Relaxed structures: HfZr2N3

One point defect at a time was put into HfZr2N3: N vacancy (next to 6 Zr); N interstitial. The perfect cell has 24 atoms. Its lattice was held, and the atoms relaxed.

A neutral N vacancy (next to 6 Zr) in HfZr2N3 (P-3m1), 24-atom cell, relaxed in PBE (VASP):
{"group": "P-3m1", "cell": {"a": 6.467, "c": 7.941}, "sites": [["Hf", "1b", 0, 0, 0.5], ["Hf", "3f", 0, 0.5, 0.5], ["N", "2d", "1/3", "2/3", 0.6599], ["N", "3e", 0, 0.5, 0], ["N", "6i", 0.1671, 0.3341, 0.3415], ["Zr", "2d", "1/3", "2/3", 0.1633], ["Zr", "6i", 0.1699, 0.3399, 0.8308]]}

A neutral N interstitial in HfZr2N3 (P-3m1), 24-atom cell, relaxed in PBE (VASP):
{"group": "P3m1", "cell": {"a": 6.467, "c": 7.941}, "sites": [["Hf", "1c", "2/3", "1/3", 0.5005], ["Hf", "3d", 0.1676, 0.3353, 0.4973], ["N", "1a", 0, 0, 0.6601], ["N", "1b", "1/3", "2/3", 0.3377], ["N", "1c", "2/3", "1/3", 0.0405], ["N", "1c", "2/3", "1/3", 0.7539], ["N", "3d", 0.0416, 0.5208, 0.6475], ["N", "3d", 0.1648, 0.3295, 0.9985], ["N", "3d", 0.3381, 0.169, 0.3398], ["Zr", "1a", 0, 0, 0.17], ["Zr", "1b", "1/3", "2/3", 0.8323], ["Zr", "3d", 0.0037, 0.5019, 0.1665], ["Zr", "3d", 0.33, 0.165, 0.8351]]}
